Relaxed structures: GaP

The amount of Se in GaP was varied, by putting it in place of one Ga atom in cells of 54, 32 and 16 atoms. In each cell the atoms and the lattice relaxed.

GaP (F-43m), relaxed in LAK (VASP):
{"group": "F-43m", "cell": {"a": 5.518}, "sites": [["Ga", "4a", 0, 0, 0], ["P", "4c", 0.25, 0.25, 0.25]]}

Se substituting for Ga in GaP (F-43m), 3.7% Se, spin-polarized, relaxed in r2SCAN (our DFT code):
{"group": "F-43m", "cell": {"a": 16.406}, "sites": [["Ga", "16e", 0.1666, 0.1666, 0.3334], ["Ga", "16e", 0.1667, 0.1667, 0.6667], ["Ga", "24f", 0, 0, 0.3333], ["Ga", "48h", 0.0005, 0.1678, 0.8322], ["P", "4d", 0.25, 0.25, 0.75], ["P", "16e", 0.0833, 0.0833, 0.4167], ["P", "16e", 0.0895, 0.0895, 0.0895], ["P", "24g", 0.0835, 0.25, 0.25], ["P", "48h", 0.0833, 0.0833, 0.75], ["Se", "4a", 0, 0, 0]]}

Se substituting for Ga in GaP (F-43m), 3.7% Se, spin-polarized, relaxed in PBEsol (our DFT code):
{"group": "F-43m", "cell": {"a": 16.362}, "sites": [["Ga", "16e", 0.1665, 0.1665, 0.3335], ["Ga", "16e", 0.1667, 0.1667, 0.6667], ["Ga", "24f", 0, 0, 0.3334], ["Ga", "48h", 0.0007, 0.1679, 0.8321], ["P", "4d", 0.25, 0.25, 0.75], ["P", "16e", 0.0833, 0.0833, 0.4167], ["P", "16e", 0.0891, 0.0891, 0.0891], ["P", "24g", 0.0836, 0.25, 0.25], ["P", "48h", 0.0834, 0.0834, 0.7499], ["Se", "4a", 0, 0, 0]]}

Se substituting for Ga in GaP (F-43m), 6.25% Se, spin-polarized, relaxed in r2SCAN (our DFT code):
{"group": "R3m", "cell": {"a": 15.524, "c": 9.484}, "sites": [["Ga", "9b", 0.0008, 0.5004, 0.002], ["Ga", "9b", 0.0831, 0.1661, 0.6657], ["Ga", "9b", 0.1693, 0.0847, 0.3378], ["Ga", "18c", 0.0007, 0.2533, 0.9985], ["P", "3a", 0, 0, 0.7391], ["P", "9b", 0.0017, 0.5009, 0.7531], ["P", "9b", 0.0832, 0.1664, 0.4159], ["P", "9b", 0.1829, 0.0915, 0.0905], ["P", "18c", 0.0845, 0.4169, 0.4161], ["Se", "3a", 0, 0, 0.0491]]}

Se substituting for Ga in GaP (F-43m), 6.25% Se, spin-polarized, relaxed in PBEsol (our DFT code):
{"group": "R3m", "cell": {"a": 15.469, "c": 9.467}, "sites": [["Ga", "9b", 0.0007, 0.5004, 0.0021], ["Ga", "9b", 0.0827, 0.1653, 0.6656], ["Ga", "9b", 0.1689, 0.0844, 0.3381], ["Ga", "18c", 0.001, 0.2533, 0.998], ["P", "3a", 0, 0, 0.7432], ["P", "9b", 0.0015, 0.5008, 0.7531], ["P", "9b", 0.0832, 0.1664, 0.4161], ["P", "9b", 0.1824, 0.0912, 0.0907], ["P", "18c", 0.0844, 0.4172, 0.4157], ["Se", "3a", 0, 0, 0.0477]]}

Se substituting for Ga in GaP (F-43m), 6.25% Se, spin-polarized, relaxed in HSE06 (our DFT code):
{"group": "R3m", "cell": {"a": 15.558, "c": 9.506}, "sites": [["Ga", "9b", 0.0008, 0.5004, 0.0003], ["Ga", "9b", 0.0832, 0.1663, 0.6642], ["Ga", "9b", 0.1691, 0.0846, 0.336], ["Ga", "18c", 0.0008, 0.2532, 0.9969], ["P", "3a", 0, 0, 0.7379], ["P", "9b", 0.0016, 0.5008, 0.7513], ["P", "9b", 0.0832, 0.1664, 0.4143], ["P", "9b", 0.1818, 0.0909, 0.0885], ["P", "18c", 0.0844, 0.4169, 0.4145], ["Se", "3a", 0, 0, 0.0468]]}

Se substituting for Ga in GaP (F-43m), 12.5% Se, spin-polarized, relaxed in r2SCAN (our DFT code):
{"group": "F-43m", "cell": {"a": 11.02}, "sites": [["Ga", "4b", 0, 0, 0.5], ["Ga", "24g", 0.0011, 0.25, 0.75], ["P", "16e", 0.1249, 0.1249, 0.6249], ["P", "16e", 0.1334, 0.1334, 0.1334], ["Se", "4a", 0, 0, 0]]}

Se substituting for Ga in GaP (F-43m), 12.5% Se, spin-polarized, relaxed in PBEsol (our DFT code):
{"group": "F-43m", "cell": {"a": 10.981}, "sites": [["Ga", "4b", 0, 0, 0.5], ["Ga", "24g", 0.0015, 0.25, 0.75], ["P", "16e", 0.1249, 0.1249, 0.6249], ["P", "16e", 0.1328, 0.1328, 0.1328], ["Se", "4a", 0, 0, 0]]}

Se substituting for Ga in GaP (F-43m), 12.5% Se, spin-polarized, relaxed in LAK (VASP):
{"group": "F-43m", "cell": {"a": 11.154}, "sites": [["Ga", "4b", 0, 0, 0.5], ["Ga", "24g", 0.0012, 0.25, 0.75], ["P", "16e", 0.125, 0.125, 0.625], ["P", "16e", 0.1327, 0.1327, 0.1327], ["Se", "4a", 0, 0, 0]]}
